Computed properties of Ga2AlBAs4 (Pm)

Ga2AlBAs4 was built from Ga2AlBN4 (Pm; itself made from GaN by substitution) by replacing N by As.

PBE: plane-wave DFT (VASP), gave the structure
HSE06@PBE: hybrid DFT (GPAW), at the PBE geometry
MACE-MPA-0: machine-learned potential, relaxed for itself

Computing times, on virtual CPUs of a shared server
Method | k-points | One run
PBE (VASP) | 4×7×4 | not given
HSE06@PBE (GPAW) | 3×4×2 | 1.7 min on 2 CPUs
MACE-MPA-0 | n/a | under 1 s on 1 CPU
One run is the wall time to compute the 8-atom cell from scratch, at fixed geometry with those k-points, plus any analysis of its bands, orbitals and charges, which differs between methods.

The crystal is monoclinic (Pm). Its primitive cell in JSON:
{"lattice_angstrom": [[6.4272, 0.0, -0.0081], [0.0, 3.8716, 0.0], [-0.0091, 0.0, 6.7591]], "species": ["B", "As", "As", "As", "As", "Al", "Ga", "Ga"], "fractional": [[0.4988, 0.5, 0.8379], [0.1683, 0.5, 0.8308], [0.6105, 0.0, 0.6965], [0.1129, 0.0, 0.3376], [0.6137, 0.5, 0.1321], [0.0016, 0.0, 0.6793], [0.4963, 0.0, 0.3324], [0.9979, 0.5, 0.1534]]}

Al has 4 As at 2.42 to 2.52 Å; Ga has 4 As at 2.42 to 2.57 Å; B has 4 As at 2.12 to 2.28 Å.

At 0 K, MACE-MPA-0 finds no imaginary vibration in a supercell of 64 atoms.

Property | Method and value
Band gap (eV) | PBE gives 0.11, HSE06@PBE gives 0.77
Formation energy (eV/atom) | PBE gives −0.167, MACE-MPA-0 gives −0.154
Volume per atom (Å³) | PBE gives 21.02, MACE-MPA-0 gives 21.22
Bulk modulus (GPa) | MACE-MPA-0 gives 70

The PBE gap is so narrow that the bands may be crossed or inverted.